Relaxed structures: Pb5CdS6

Films of Pb5CdS6 with (010) faces were cut to different thicknesses. Each has the bulk's composition, and bare surfaces. Indices refer to the conventional cell of the ordered crystal (C2/m). On the cubic axes of the simpler crystal in which Cd and Pb aren't told apart, (010) is of the type {110}. The in-plane lattice was held at the bulk's, and all atoms relaxed.

Pb5CdS6 (C2/m), relaxed in r2SCAN+rVV10:
{"group": "C2/m", "cell": {"a": 7.198, "b": 12.381, "c": 7.199, "beta": 109.54}, "sites": [["Cd", "2d", 0, 0.5, 0.5], ["Pb", "2a", 0, 0, 0], ["Pb", "4g", 0, 0.3348, 0], ["Pb", "4h", 0, 0.1683, 0.5], ["S", "4i", 0.2347, 0.5, 0.2489], ["S", "8j", 0.2338, 0.3434, 0.7344]]}

The (010) surface of Pb5CdS6 (C2/m), 6.2 Å film, relaxed in r2SCAN:
12
Lattice="7.2424 -0.0018 0 -2.4239 6.8247 0 0 0 17.1274" pbc="T T F"
Pb 0 0 6.598
Pb 2.409 3.411 6.598
S 4.75 1.598 6.698
S 0.068 5.225 6.698
Cd 3.621 -0.001 8.564
S 1.253 1.671 8.564
Pb -1.212 3.412 8.564
S 3.565 5.152 8.564
S 4.75 1.598 10.429
S 0.068 5.225 10.429
Pb 0 0 10.529
Pb 2.409 3.411 10.529

The (010) surface of Pb5CdS6 (C2/m), 6.2 Å film, relaxed in PBEsol:
12
Lattice="7.1547 0 0 -2.3929 6.733 0 0 0 17.1274" pbc="T T F"
Pb 0 0 6.592
Pb 2.381 3.367 6.592
S 4.701 1.589 6.725
S 0.061 5.144 6.725
Cd 3.577 0 8.564
S 1.24 1.648 8.564
Pb -1.196 3.367 8.564
S 3.522 5.085 8.564
S 4.701 1.589 10.402
S 0.061 5.144 10.402
Pb 0 0 10.535
Pb 2.381 3.367 10.535

The (010) surface of Pb5CdS6 (C2/m), 12.3 Å film, relaxed in r2SCAN:
24
Lattice="7.2423 -0.0018 0 -2.4239 6.8248 0 0 0 23.281" pbc="T T F"
Pb 0 0 6.407
Pb 2.409 3.412 6.435
S 4.824 1.714 6.615
S -0.006 5.109 6.615
Cd 3.621 -0.001 8.072
S 1.299 1.61 8.207
S 3.52 5.213 8.207
Pb -1.212 3.412 8.392
Pb 0 0 10.709
S 4.79 1.618 10.718
Pb 2.409 3.412 10.652
S 0.029 5.205 10.718
Pb 3.621 -0.001 12.63
S 1.241 1.793 12.563
Pb -1.212 3.412 12.572
S 3.578 5.03 12.563
Pb 0 0 14.889
S 4.731 1.801 15.074
S 0.087 5.022 15.074
Cd 2.409 3.412 15.209
S 1.206 1.697 16.666
S 3.612 5.126 16.666
Pb 3.621 -0.001 16.846
Pb -1.212 3.412 16.874

The (010) surface of Pb5CdS6 (C2/m), 18.5 Å film, relaxed in r2SCAN:
36
Lattice="7.2423 -0.0018 0 -2.4239 6.8248 0 0 0 29.4347" pbc="T T F"
Pb 0 0 6.501
Pb 2.409 3.412 6.533
S 4.767 1.64 6.657
S 0.051 5.183 6.657
S 1.253 1.637 8.346
S 3.565 5.186 8.346
Cd 3.621 -0.001 8.351
Pb -1.212 3.412 8.368
S 4.731 1.54 10.52
S 0.088 5.283 10.52
Pb 0 0 10.609
Pb 2.409 3.412 10.636
Pb 3.621 -0.001 12.594
Pb -1.212 3.412 12.619
S 1.245 1.784 12.706
S 3.573 5.039 12.706
Pb 0 0 14.717
S 4.773 1.89 14.717
Cd 2.409 3.412 14.717
S 0.045 4.933 14.717
S 1.245 1.784 16.728
S 3.573 5.039 16.728
Pb 3.621 -0.001 16.841
Pb -1.212 3.412 16.815
Pb 0 0 18.826
Pb 2.409 3.412 18.799
S 4.731 1.54 18.915
S 0.088 5.283 18.915
Cd 3.621 -0.001 21.084
S 1.253 1.637 21.089
Pb -1.212 3.412 21.067
S 3.565 5.186 21.089
S 4.767 1.64 22.778
S 0.051 5.183 22.778
Pb 0 0 22.934
Pb 2.409 3.412 22.901

The (010) surface of Pb5CdS6 (C2/m), 18.5 Å film, relaxed in PBEsol:
36
Lattice="7.1547 0 0 -2.3929 6.733 0 0 0 29.4347" pbc="T T F"
Pb 0 0 6.605
Pb 2.381 3.367 6.636
S 4.704 1.609 6.73
S 0.058 5.124 6.73
Cd 3.577 0 8.429
S 1.246 1.612 8.458
Pb -1.196 3.367 8.453
S 3.516 5.121 8.458
S 4.687 1.542 10.554
S 0.074 5.191 10.554
Pb 0 0 10.67
Pb 2.381 3.367 10.665
Pb 3.577 0 12.639
Pb -1.196 3.367 12.621
S 1.235 1.766 12.742
S 3.527 4.967 12.742
Pb 0 0 14.717
S 4.708 1.837 14.717
Cd 2.381 3.367 14.717
S 0.054 4.896 14.717
S 1.235 1.766 16.693
S 3.527 4.967 16.693
Pb 3.577 0 16.795
Pb -1.196 3.367 16.813
Pb 0 0 18.765
Pb 2.381 3.367 18.769
S 4.687 1.542 18.881
S 0.074 5.191 18.881
Cd 3.577 0 21.005
S 1.246 1.612 20.977
Pb -1.196 3.367 20.982
S 3.516 5.121 20.977
S 4.704 1.609 22.705
S 0.058 5.124 22.705
Pb 0 0 22.83
Pb 2.381 3.367 22.799

The (010) surface of Pb5CdS6 (C2/m), 18.5 Å film, relaxed in r2SCAN+rVV10:
36
Lattice="7.1991 0.0004 0 -2.4073 6.7838 0 0 0 29.4347" pbc="T T F"
Pb 0 0 6.537
Pb 2.396 3.392 6.568
S 4.739 1.63 6.694
S 0.053 5.154 6.694
Cd 3.6 0 8.4
S 1.249 1.625 8.392
Pb -1.204 3.392 8.413
S 3.542 5.159 8.392
S 4.705 1.537 10.541
S 0.087 5.247 10.541
Pb 0 0 10.633
Pb 2.396 3.392 10.647
Pb 3.6 0 12.624
Pb -1.204 3.392 12.617
S 1.241 1.777 12.722
S 3.551 5.007 12.722
Pb 0 0 14.717
S 4.747 1.872 14.717
Cd 2.396 3.392 14.717
S 0.045 4.912 14.717
S 1.241 1.777 16.713
S 3.551 5.007 16.713
Pb 3.6 0 16.811
Pb -1.204 3.392 16.817
Pb 0 0 18.801
Pb 2.396 3.392 18.788
S 4.705 1.537 18.893
S 0.087 5.247 18.893
Cd 3.6 0 21.035
S 1.249 1.625 21.043
Pb -1.204 3.392 21.022
S 3.542 5.159 21.043
S 4.739 1.63 22.741
S 0.053 5.154 22.741
Pb 0 0 22.897
Pb 2.396 3.392 22.866
